CaTiPt2Ga (I-4m2)

This crystal was modelled from CaTiPt2Al (I-4m2) by replacing Al by Ga.

Our DFT code relaxed the cell in r2SCAN, with our DFT code's soft PAW datasets, plane waves to 500 eV, Gaussian smearing of 0.1 eV. A copy was also relaxed with the hybrid HSE06 (our DFT code), PBEsol (our DFT code) and the machine-learned potential PET-MAD-S 1.6.

Computing times, on virtual CPUs of a shared AMD EPYC server
Method | k-points | One run
r2SCAN (our DFT code) | 9×9×9 | 70 s on 1 CPU
PBEsol (our DFT code) | 9×9×9 | 29 s on 1 CPU
r2SCAN+SOC (our DFT code) | 9×9×9 | 2.6 min on 4 CPUs
OFR2 (VASP) | 9×9×9 | not given
HSE06 (our DFT code) | 7×7×7 | 60 s on 4 CPUs
HISS (our DFT code) | 7×7×7 | 54 s on 4 CPUs
PET-MAD-S 1.6 | n/a | under 1 s on 1 CPU
PBEsol+DMFT (w2dynamics) | 10×10×10 | not given
One run is the wall time to compute the 5-atom cell from scratch, at fixed geometry with those k-points, plus any analysis of its bands, orbitals and charges, which differs between methods. DMFT's k-points and times are for primitive cells, which can have fewer atoms, and one run covers its bands and all the iterations of its loop.

HSE06 tends to make a metal's bands too wide and its moments too large, so a GGA is often nearer to measurement. The density of states is a broadened average over interpolated bands, and can be 20% or more from the value at the Fermi level itself.

Property | r2SCAN | HSE06 | PBEsol | PET-MAD-S 1.6
Formation energy (eV/atom) | −0.948 | −0.929 | −0.845 | −0.975
Volume per atom (Å³) | 19.12 | 19.18 | 18.76 | 19.22
Bulk modulus (GPa) | n/a | 117 | 120 | 114
Density of states at E_F (states/eV per atom) | 0.83 | 0.66 | 0.89 | n/a
Highest phonon at Γ (cm⁻¹) | 259 | 255 | 260 | 267

It has no band gap in r2SCAN. It has none in HSE06 or HISS either. Dynamical mean-field theory (PBEsol+DMFT in w2dynamics; U = 3.7 eV and J = 0.57 eV on Ti d) describes the paramagnet at 600 K. Such results depend on U and J. The paramagnet is a Fermi liquid. It has a mass enhancement of 1.1 and no large unscreened d moment.

At 0 K, r2SCAN finds no imaginary vibration at the zone centre.

The crystal is tetragonal (I-4m2). Its primitive cell in extended XYZ format, in Å:
5
Lattice="0 -4.0662 0 -4.0662 0 0 2.0331 -2.0331 -5.7835" pbc="T T T"
Ga -2.033 -4.066 -2.892
Ca 0 0 0
Ti 0 -2.033 -2.892
Pt -2.033 -2.033 -1.32
Pt 0 -4.066 -4.464